Trigonal HfV2C2Si from first principles

This crystal was modelled from HfTa2C2Si (P3m1; itself made from TaC by substitution) by replacing Ta by V.

PBE: plane-wave DFT (VASP), gave the structure
MACE-MPA-0: machine-learned potential, relaxed for itself

Computing times, on virtual CPUs of a shared server
Method | k-points | One run
PBE (VASP) | 13×13×4 | 2.5 min on 1 CPU
r2SCAN (VASP) | 13×13×4 | 7.9 min on 1 CPU
MACE-MPA-0 | n/a | under 1 s on 1 CPU
One run is the wall time to compute the 6-atom cell from scratch, at fixed geometry with those k-points, plus any analysis of its bands, orbitals and charges, which differs between methods.

A machine-learned potential finds that this structure, once disturbed, distorts and gains at least 12 meV per atom. The density of states is a broadened average over interpolated bands, and can be 20% or more from the value at the Fermi level itself. The formation energy's elemental references include diamond-cubic C.

The crystal is trigonal (P3m1). Its primitive cell in POSCAR format:
HfV2C2Si
1.0
0 2.6773 1.5457
0 -2.6773 1.5457
8.7798 0 0
C Si Hf V
2 1 1 2
Direct
0.3333 0.6667 0.8774
0.6667 0.3333 0.1478
0 0 0.4781
0.6667 0.3333 0.7329
0 0 0.0092
0.3333 0.6667 0.2546

Method | Formation energy (eV/atom) | Volume per atom (Å³) | Bulk modulus (GPa) | Density of states at E_F (states/eV per atom)
PBE | −0.513 | 12.11 | n/a | 0.63
MACE-MPA-0 | −0.469 | 12.05 | 178 | n/a

It has no band gap in PBE, and the states at the Fermi level are mainly V d.

At 0 K, MACE-MPA-0 finds it unstable, with imaginary vibration in a supercell of 24 atoms (down to 83i cm⁻¹).